Computed properties of CaSn4O9 (C2)

This crystal was built from CaGe4O9 (C2) by replacing Ge by Sn.

VASP relaxed the cell in HSE06, with PBE PAW potentials (O, Ca_sv, Sn_d), a 520 eV cutoff, Gaussian smearing of 0.02 eV, 25% exact exchange screened at 0.2 1/Å, and energies, forces and stresses corrected to twice the k-points along each axis by r2SCAN's change. That geometry also served for LAK (VASP). A copy was also relaxed with r2SCAN (VASP) and the machine-learned potential MACE-MPA-0.

Computing times, on virtual CPUs of a shared AMD EPYC server
Method | k-points | One run
HSE06 (VASP) | 2×2×3 | 9.1 min on 16 CPUs
r2SCAN (VASP) | 5×5×6 | 4.1 min on 8 CPUs
LAK (VASP) | 5×5×6 | 13 min on 4 CPUs
MACE-MPA-0 | n/a | under 1 s on 1 CPU
One run is the wall time to compute the 14-atom cell from scratch, at fixed geometry with those k-points, plus any analysis of its bands, orbitals and charges, which differs between methods. Semilocal runs correct the energies, forces and stresses of HSE06 (VASP) for a coarse k-mesh, and a single run's time leaves them out.

The HSE06 k-mesh is coarse, which can put its gap about 0.1 eV off.

Monoclinic, C2 (No. 5), with a = 7.741 Å, b = 11.503 Å, c = 5.345 Å, β = 117.6°
O 2a (0, 0.2266, 0), 4c (0.407, 0.3220, 0.154), 4c (0.335, 0.0662, 0.089), 4c (0.207, 0.4179, 0.530), 4c (0.313, 0.1575, 0.569)
Ca 2a (0, 0.9935, 0)
Sn 2a (0, 0.6804, 0), 2b (0, 0.5305, 1/2), 4c (0.232, 0.2922, 0.314)

Ca has 7 O at 2.37 to 2.68 Å.

At 0 K, MACE-MPA-0 finds no imaginary vibration in a supercell of 28 atoms.

Property | Method and value
Band gap (eV) | HSE06 gives 3.57, r2SCAN gives 2.42, LAK gives 2.64
Formation energy (eV/atom) | HSE06 gives −1.784, r2SCAN gives −1.930, MACE-MPA-0 gives −1.887
Volume per atom (Å³) | HSE06 gives 15.06, r2SCAN gives 15.03, MACE-MPA-0 gives 15.42
Bulk modulus (GPa) | MACE-MPA-0 gives 82
Harmonic-mean electron mass (m_e) | r2SCAN gives 0.324
Harmonic-mean hole mass (m_e) | r2SCAN gives 4.11

In HSE06 the gap is indirect; the conduction edge is mainly Sn s, O s and O p.